Relaxed structures: MgHg3Se2Te2

In MgHg3Se2Te2, every Mg atom was replaced by Be, Zn, Cd or Sn. Each began in the structure of MgHg3Se2Te2, and the atoms and the lattice relaxed within its symmetry.

MgHg3Se2Te2 (Cmm2), relaxed in LDA (GPAW):
{"group": "Cmm2", "cell": {"a": 8.766, "b": 8.826, "c": 6.199}, "sites": [["Hg", "2b", 0, 0.5, 0.0104], ["Hg", "4c", 0.25, 0.25, 0.5147], ["Mg", "2a", 0, 0, 0.9538], ["Se", "4e", 0, 0.2537, 0.7557], ["Te", "4d", 0.2369, 0, 0.2474]]}

MgHg3Se2Te2 (Cmm2), relaxed in BEEF-vdW (VASP):
{"group": "Cmm2", "cell": {"a": 9.162, "b": 9.171, "c": 6.462}, "sites": [["Hg", "2b", 0, 0.5, 0.9876], ["Hg", "4c", 0.25, 0.25, 0.4843], ["Mg", "2a", 0, 0, 0.0439], ["Se", "4d", 0.2481, 0, 0.243], ["Te", "4e", 0, 0.2359, 0.757]]}

MgHg3Se2Te2 (Cmm2), relaxed in WC (SIESTA):
{"group": "Cmm2", "cell": {"a": 8.941, "b": 9.026, "c": 6.326}, "sites": [["Hg", "2b", 0, 0.5, 0.0135], ["Hg", "4c", 0.25, 0.25, 0.5158], ["Mg", "2a", 0, 0, 0.948], ["Se", "4e", 0, 0.2553, 0.7559], ["Te", "4d", 0.2348, 0, 0.2476]]}

BeHg3Se2Te2 (Cmm2), relaxed in PBEsol (VASP):
{"group": "Cmm2", "cell": {"a": 8.585, "b": 8.692, "c": 6.038}, "sites": [["Be", "2a", 0, 0, 0.0409], ["Hg", "2b", 0, 0.5, 0.9843], ["Hg", "4c", 0.25, 0.25, 0.4821], ["Se", "4d", 0.2267, 0, 0.2267], ["Te", "4e", 0, 0.2192, 0.7786]]}

BeHg3Se2Te2 (Cmm2), relaxed in BEEF-vdW (VASP):
{"group": "Cmm2", "cell": {"a": 8.843, "b": 8.938, "c": 6.214}, "sites": [["Be", "2a", 0, 0, 0.0494], ["Hg", "2b", 0, 0.5, 0.9724], ["Hg", "4c", 0.25, 0.25, 0.4824], ["Se", "4d", 0.223, 0, 0.2244], ["Te", "4e", 0, 0.2155, 0.7823]]}

ZnHg3Se2Te2 (Cmm2), relaxed in r2SCAN (VASP) (doubtful):
{"group": "Cmm2", "cell": {"a": 8.836, "b": 8.916, "c": 6.231}, "sites": [["Hg", "2b", 0, 0.5, 0.9925], ["Hg", "4c", 0.25, 0.25, 0.4832], ["Se", "4d", 0.24, 0, 0.2388], ["Te", "4e", 0, 0.2326, 0.7646], ["Zn", "2a", 0, 0, 0.0343]]}

ZnHg3Se2Te2 (Cmm2), relaxed in BEEF-vdW (VASP):
{"group": "Cmm2", "cell": {"a": 9.036, "b": 9.118, "c": 6.391}, "sites": [["Hg", "2b", 0, 0.5, 0.989], ["Hg", "4c", 0.25, 0.25, 0.4837], ["Se", "4d", 0.2397, 0, 0.2382], ["Te", "4e", 0, 0.2314, 0.7652], ["Zn", "2a", 0, 0, 0.0366]]}

CdHg3Se2Te2 (Cmm2), relaxed in r2SCAN (VASP):
{"group": "Cmm2", "cell": {"a": 9.029, "b": 9.031, "c": 6.365}, "sites": [["Cd", "2a", 0, 0, 0.0295], ["Hg", "2b", 0, 0.5, 0.0021], ["Hg", "4c", 0.25, 0.25, 0.4847], ["Se", "4d", 0.2478, 0.5, 0.2487], ["Te", "4e", 0, 0.2449, 0.7508]]}

CdHg3Se2Te2 (Cmm2), relaxed in BEEF-vdW (VASP):
{"group": "Cmm2", "cell": {"a": 9.234, "b": 9.244, "c": 6.516}, "sites": [["Cd", "2a", 0, 0, 0.0306], ["Hg", "2b", 0, 0.5, 0.9997], ["Hg", "4c", 0.25, 0.25, 0.4849], ["Se", "4d", 0.2484, 0.5, 0.2482], ["Te", "4e", 0, 0.2438, 0.7517]]}

SnHg3Se2Te2 (Cmm2), relaxed in PBEsol (VASP):
{"group": "Cmm2", "cell": {"a": 8.911, "b": 10.377, "c": 5.276}, "sites": [["Hg", "2b", 0, 0.5, 0.0338], ["Hg", "4c", 0.25, 0.25, 0.5111], ["Se", "4e", 0, 0.2747, 0.7849], ["Sn", "2a", 0, 0, 0.8415], ["Te", "4d", 0.2205, 0, 0.2663]]}

SnHg3Se2Te2 (Cmm2), relaxed in LDA (GPAW) (doubtful: it relaxed to a cell whose proportions differ from the given one's by over 8%):
{"group": "Cmm2", "cell": {"a": 8.83, "b": 10.33, "c": 5.106}, "sites": [["Hg", "2b", 0, 0.5, 0.0266], ["Hg", "4c", 0.25, 0.25, 0.507], ["Se", "4e", 0, 0.2721, 0.7907], ["Sn", "2a", 0, 0, 0.8401], ["Te", "4d", 0.2224, 0, 0.2689]]}

SnHg3Se2Te2 (Cmm2), relaxed in BEEF-vdW (VASP):
{"group": "Cmm2", "cell": {"a": 9.099, "b": 10.436, "c": 5.936}, "sites": [["Hg", "2b", 0, 0.5, 0.0128], ["Hg", "4c", 0.25, 0.25, 0.5121], ["Se", "4e", 0, 0.276, 0.7684], ["Sn", "2a", 0, 0, 0.8969], ["Te", "4d", 0.2288, 0, 0.2646]]}

SnHg3Se2Te2 (Cmm2), relaxed in WC (SIESTA) (doubtful: it relaxed to a cell whose proportions differ from the given one's by over 8%):
{"group": "Cmm2", "cell": {"a": 9.03, "b": 10.521, "c": 5.242}, "sites": [["Hg", "2b", 0, 0.5, 0.0318], ["Hg", "4c", 0.25, 0.25, 0.5082], ["Se", "4e", 0, 0.2742, 0.7862], ["Sn", "2a", 0, 0, 0.8413], ["Te", "4d", 0.2211, 0, 0.2691]]}

CdHg3Se2Te2 (Cmm2), held on the lattice of MgHg3Se2Te2, relaxed in r2SCAN (VASP):
{"group": "Cmm2", "cell": {"a": 8.973, "b": 8.984, "c": 6.309}, "sites": [["Cd", "2a", 0, 0, 0.9669], ["Hg", "2b", 0, 0.5, 0.001], ["Hg", "4c", 0.25, 0.25, 0.5154], ["Se", "4e", 0, 0.2534, 0.7514], ["Te", "4d", 0.2435, 0, 0.2492]]}

CdHg3Se2Te2 (Cmm2), held on the lattice of MgHg3Se2Te2, relaxed in PBEsol (VASP):
{"group": "Cmm2", "cell": {"a": 8.875, "b": 8.934, "c": 6.282}, "sites": [["Cd", "2a", 0, 0, 0.9696], ["Hg", "2b", 0, 0.5, 0.997], ["Hg", "4c", 0.25, 0.25, 0.5147], ["Se", "4e", 0, 0.2528, 0.752], ["Te", "4d", 0.2443, 0, 0.25]]}

CdHg3Se2Te2 (Cmm2), held on the lattice of MgHg3Se2Te2, relaxed in BEEF-vdW (VASP):
{"group": "Cmm2", "cell": {"a": 9.164, "b": 9.17, "c": 6.462}, "sites": [["Cd", "2a", 0, 0, 0.0345], ["Hg", "2b", 0, 0.5, 0.9958], ["Hg", "4c", 0.25, 0.25, 0.4847], ["Se", "4d", 0.2469, 0.5, 0.2483], ["Te", "4e", 0, 0.2421, 0.7519]]}
